Relaxed structures: Ti4V9

One point defect at a time was put into Ti4V9: Ti vacancy (16-fold site); V vacancy (14-fold site). The perfect cell has 52 atoms. Its lattice was held, and the atoms relaxed.

Ti4V9 (R-3m), relaxed in r2SCAN:
{"group": "R-3m", "cell": {"a": 4.866, "c": 27.713}, "sites": [["Ti", "6c", 0, 0, 0.1665], ["Ti", "6c", 0, 0, 0.3521], ["V", "3a", 0, 0, 0], ["V", "6c", 0, 0, 0.4592], ["V", "18h", 0.0025, 0.5013, 0.4099]]}

Ti4V9 (R-3m), relaxed in PBEsol:
{"group": "R-3m", "cell": {"a": 4.846, "c": 27.231}, "sites": [["Ti", "6c", 0, 0, 0.1664], ["Ti", "6c", 0, 0, 0.3521], ["V", "3a", 0, 0, 0], ["V", "6c", 0, 0, 0.4587], ["V", "18h", 0.0034, 0.5017, 0.4097]]}

A neutral Ti vacancy (16-fold site) in Ti4V9 (R-3m), 52-atom cell, relaxed in r2SCAN:
{"group": "R3m", "cell": {"a": 9.731, "c": 27.713}, "sites": [["Ti", "3a", 0, 0, 0.1473], ["Ti", "3a", 0, 0, 0.3309], ["Ti", "3a", 0, 0, 0.663], ["Ti", "9b", 0.0019, 0.501, 0.3338], ["Ti", "9b", 0.0041, 0.502, 0.1475], ["Ti", "9b", 0.1669, 0.3338, 0.1846], ["Ti", "9b", 0.169, 0.3379, 0.0015], ["V", "3a", 0, 0, 0.0399], ["V", "3a", 0, 0, 0.4982], ["V", "3a", 0, 0, 0.969], ["V", "9b", 0.0007, 0.5003, 0.9566], ["V", "9b", 0.0841, 0.1682, 0.7522], ["V", "9b", 0.0856, 0.1712, 0.5739], ["V", "9b", 0.1663, 0.0832, 0.2412], ["V", "9b", 0.1676, 0.3352, 0.3747], ["V", "9b", 0.1687, 0.0844, 0.4222], ["V", "9b", 0.1689, 0.3377, 0.8337], ["V", "18c", 0.0002, 0.258, 0.092], ["V", "18c", 0.0008, 0.2579, 0.9136]]}

A neutral Ti vacancy (16-fold site) in Ti4V9 (R-3m), 52-atom cell, relaxed in PBEsol:
{"group": "R3m", "cell": {"a": 9.693, "c": 27.231}, "sites": [["Ti", "3a", 0, 0, 0.3357], ["Ti", "3a", 0, 0, 0.6685], ["Ti", "3a", 0, 0, 0.8523], ["Ti", "9b", 0.0005, 0.5003, 0.1483], ["Ti", "9b", 0.0025, 0.5013, 0.3324], ["Ti", "9b", 0.167, 0.3339, 0.9995], ["Ti", "9b", 0.1689, 0.3379, 0.1859], ["V", "3a", 0, 0, 0.034], ["V", "3a", 0, 0, 0.501], ["V", "3a", 0, 0, 0.9588], ["V", "9b", 0.0005, 0.5002, 0.9586], ["V", "9b", 0.0034, 0.5017, 0.4998], ["V", "9b", 0.0829, 0.1658, 0.7583], ["V", "9b", 0.0841, 0.1682, 0.5774], ["V", "9b", 0.1671, 0.3342, 0.3763], ["V", "9b", 0.1675, 0.0838, 0.2469], ["V", "9b", 0.1711, 0.0855, 0.425], ["V", "18c", 0.0001, 0.2547, 0.0879], ["V", "18c", 0.0791, 0.4114, 0.5748]]}
